Relaxed structures: Cd5HgS6

One point defect at a time was put into Cd5HgS6: S vacancy (site 3 of 6); S vacancy (site 4 of 6); Cd vacancy (site 3 of 5). The perfect cell has 24 atoms. Its lattice was held, and the atoms relaxed.

Cd5HgS6 (Pm), relaxed in PBEsol (VASP):
{"group": "Pm", "cell": {"a": 7.152, "b": 4.133, "c": 10.116, "beta": 90.03}, "sites": [["Cd", "1a", 0.3333, 0, 0.6654], ["Cd", "1a", 0.6673, 0, 0.3338], ["Cd", "1a", 0.9993, 0, 0.0007], ["Cd", "1b", 0.1661, 0.5, 0.3331], ["Cd", "1b", 0.8334, 0.5, 0.6665], ["Hg", "1b", 0.5002, 0.5, 0.0003], ["S", "1a", 0, 0, 0.2501], ["S", "1a", 0.331, 0, 0.9151], ["S", "1a", 0.667, 0, 0.5838], ["S", "1b", 0.1666, 0.5, 0.5829], ["S", "1b", 0.5002, 0.5, 0.2521], ["S", "1b", 0.8356, 0.5, 0.9162]]}

A neutral S vacancy (site 3 of 6) in Cd5HgS6 (Pm), 24-atom cell, relaxed in PBEsol (VASP):
23
Lattice="-7.1519 4.1335 -0.0017 7.1519 4.1335 0.0017 -0.0025 -4.1335 -10.1159" pbc="T T T"
Cd -0.216 0 -10.09
Cd -6.467 0 -9.895
S 3.612 2.022 -7.757
S -3.539 2.111 -7.758
S -0.012 0 -7.552
S 0.033 4.134 -7.481
Cd -4.633 0 -6.807
Cd 2.422 0 -6.788
Cd -1.245 2.039 -6.691
Cd 5.907 2.094 -6.689
S 2.336 0 -4.246
S 2.303 4.133 -4.239
S -1.336 2.008 -4.115
S 5.816 2.125 -4.114
Cd 1.098 2.039 -3.397
Cd 1.098 6.228 -3.397
Cd -2.456 4.133 -3.255
Cd 4.572 4.133 -3.086
S 1.189 2.164 -0.854
S 1.189 6.103 -0.854
S -2.604 4.134 -0.75
Hg 3.789 2.682 -0.299
Hg 3.789 5.585 -0.299

A neutral S vacancy (site 4 of 6) in Cd5HgS6 (Pm), 24-atom cell, relaxed in PBEsol (VASP):
23
Lattice="-7.1519 4.1335 -0.0017 7.1519 4.1335 0.0017 -0.0025 -4.1335 -10.1159" pbc="T T T"
Hg -3.849 2.067 -9.011
S -0.023 -0.034 -7.68
S 3.569 2.067 -7.696
S -0.023 4.168 -7.68
Cd 2.42 -0.077 -6.952
Cd -4.731 0.077 -6.954
Cd 5.897 2.067 -6.733
Cd -0.717 2.067 -6.552
S 2.408 -0.022 -4.386
S 2.408 4.156 -4.386
S 5.96 2.067 -4.221
S -1.208 2.067 -4.12
Cd -5.93 2.067 -3.417
Cd 1.276 2.067 -3.362
Cd 4.715 4.076 -3.289
Cd -2.437 4.191 -3.291
S 1.208 6.2 -0.903
S 1.212 2.067 -0.836
S 4.616 3.915 -0.751
S -2.536 4.352 -0.753
Hg -3.364 2.067 -0.252
Cd -0.08 0 -0.183
Cd -0.08 4.134 -0.183

A neutral Cd vacancy (site 3 of 5) in Cd5HgS6 (Pm), 24-atom cell, spin-polarized, relaxed in PBEsol (VASP):
23
Lattice="-7.1519 4.1335 -0.0017 7.1519 4.1335 0.0017 -0.0025 -4.1335 -10.1159" pbc="T T T"
S -0.017 0 -7.576
S -3.579 2.064 -7.587
S 3.573 2.069 -7.585
S -0.028 4.133 -7.591
Cd 2.372 0 -6.713
Cd 2.358 4.133 -6.687
Cd -1.199 2.066 -6.645
Cd 5.953 2.067 -6.643
S 2.381 0 -4.182
S -1.233 2.003 -4.153
S 5.919 2.13 -4.151
S 2.445 4.133 -4.191
Cd 1.163 2.124 -3.418
Cd -2.327 4.133 -3.414
Cd 1.163 6.143 -3.418
S 4.801 4.133 -1.061
S 1.196 2.062 -0.85
S 1.196 6.205 -0.85
S -2.397 4.133 -0.849
Hg 3.643 2.183 -0.03
Cd -0.003 4.133 -0.003
Cd 7.097 4.133 -0.02
Hg 3.643 6.084 -0.03
